Relaxed structures: Pt2GeSi

A uniaxial stress strained Pt2GeSi along [010]. Positive strain is tensile. Indices refer to the conventional cell of the ordered crystal (Pmn21). The atoms and the rest of the lattice relaxed, so that the only stress is the imposed one.

Pt2GeSi (Pmn21), -1.5% uniaxial strain along [010], relaxed in PBEsol (VASP):
{"group": "Pmn2_1", "cell": {"a": 3.659, "b": 5.62, "c": 6.017}, "sites": [["Ge", "2a", 0, 0.9319, 0.4136], ["Pt", "2a", 0, 0.2597, 0.6907], ["Pt", "2a", 0, 0.7409, 0.8083], ["Si", "2a", 0, 0.4321, 0.0874]]}

Pt2GeSi (Pmn21), -0.75% uniaxial strain along [010], relaxed in PBEsol (VASP):
{"group": "Pmn2_1", "cell": {"a": 3.645, "b": 5.663, "c": 6.006}, "sites": [["Ge", "2a", 0, 0.933, 0.4142], ["Pt", "2a", 0, 0.2603, 0.691], ["Pt", "2a", 0, 0.7401, 0.8081], ["Si", "2a", 0, 0.432, 0.0867]]}

Pt2GeSi (Pmn21), +0.75% uniaxial strain along [010], relaxed in PBEsol (VASP):
{"group": "Pmn2_1", "cell": {"a": 3.614, "b": 5.748, "c": 5.992}, "sites": [["Ge", "2a", 0, 0.935, 0.4156], ["Pt", "2a", 0, 0.2614, 0.6917], ["Pt", "2a", 0, 0.7385, 0.8077], ["Si", "2a", 0, 0.4319, 0.0851]]}

Pt2GeSi (Pmn21), +1.5% uniaxial strain along [010], relaxed in PBEsol (VASP):
{"group": "Pmn2_1", "cell": {"a": 3.598, "b": 5.791, "c": 5.985}, "sites": [["Ge", "2a", 0, 0.9361, 0.4164], ["Pt", "2a", 0, 0.2621, 0.6921], ["Pt", "2a", 0, 0.7377, 0.8074], ["Si", "2a", 0, 0.4318, 0.0842]]}

Pt2GeSi (Pmn21), +1.5% uniaxial strain along [010], other dimensions held, relaxed in PBEsol (VASP):
{"group": "Pmn2_1", "cell": {"a": 3.631, "b": 5.791, "c": 5.998}, "sites": [["Ge", "2a", 0, 0.9361, 0.4153], ["Pt", "2a", 0, 0.2605, 0.6923], ["Pt", "2a", 0, 0.7365, 0.8071], ["Si", "2a", 0, 0.4324, 0.0853]]}
